Trigonal W3MoN4 from first principles

The starting structure is that of WN (P6_3mc), with 1/4 of the W replaced by Mo in one ordered arrangement.

How was it computed?
We optimised the atoms and lattice with plane-wave PBE in VASP, keeping the symmetry. For comparison we relaxed it with the machine-learned potential PET-OMat-S.

Computing times, on virtual CPUs of a shared server
Method | k-points | One run
PBE (VASP) | 14×14×3 | not given
rSCAN (GPAW) | 14×14×3 | 5 min on 8 CPUs
PET-OMat-S | n/a | under 1 s on 1 CPU
One run is the wall time to compute the 8-atom cell from scratch, at fixed geometry with those k-points, plus any analysis of its bands, orbitals and charges, which differs between methods.

The density of states is a broadened average over interpolated bands, and can be 20% or more from the value at the Fermi level itself.

Where are the atoms?
data_W3MoN4
_symmetry_space_group_name_H-M 'P3m1'
_symmetry_Int_Tables_number 156
_cell_length_a 2.928
_cell_length_b 2.928
_cell_length_c 12.818
_cell_angle_alpha 90
_cell_angle_beta 90
_cell_angle_gamma 120
loop_
_atom_site_label
_atom_site_fract_x
_atom_site_fract_y
_atom_site_fract_z
N1 0.3333 0.6667 0.9854
N2 0.6667 0.3333 0.7332
N3 0.3333 0.6667 0.4828
N4 0.6667 0.3333 0.2357
Mo1 0.3333 0.6667 0.3268
W1 0.3333 0.6667 0.8288
W2 0.6667 0.3333 0.5768
W3 0.6667 0.3333 0.0806

What is known of its stability?
At 0 K, PET-OMat-S finds no imaginary vibration in a supercell of 32 atoms.

What does the calculation predict?
Formation energy (eV/atom): PBE gives −0.105, PET-OMat-S gives −0.194
Volume per atom (Å³): PBE gives 11.89, PET-OMat-S gives 11.90
Bulk modulus (GPa): PET-OMat-S gives 288
Density of states at E_F (states/eV per atom): PBE gives 0.66

It has no band gap in PBE.